Relaxed structures: Ni3Sn2Sb2

Films of Ni3Sn2Sb2 were cut with (001) or (110) faces. Each has the bulk's composition, and bare surfaces. Indices refer to the conventional cell of the ordered crystal (C2/m). The in-plane lattice was held at the bulk's, and all atoms relaxed.

The (110) surface of Ni3Sn2Sb2 (C2/m), 11.3 Å film, relaxed in LDA:
21
Lattice="5.1692 0 0 -1.3069 6.1994 0 0 0 23.7955" pbc="T T F"
Sn 2.471 5.974 6.626
Sb 3.799 3.278 7.255
Ni 1.148 3.781 7.52
Ni -0.074 1.376 8.157
Sb 0.095 5.674 8.677
Ni 2.783 5.018 9.054
Sn 1.43 2.734 9.757
Sn 3.756 1.146 10.272
Ni 1.113 5.06 11.008
Sb 3.76 4.486 11.281
Ni 0 2.569 11.898
Sb 1.409 0.652 12.514
Ni 4.056 0.077 12.788
Sn 1.413 3.991 13.523
Sn 3.739 2.403 14.039
Ni 2.386 0.12 14.742
Sb 3.768 5.663 15.118
Ni 0.074 3.761 15.638
Ni 4.022 1.356 16.276
Sb 1.37 1.86 16.54
Sn 1.391 5.363 17.17
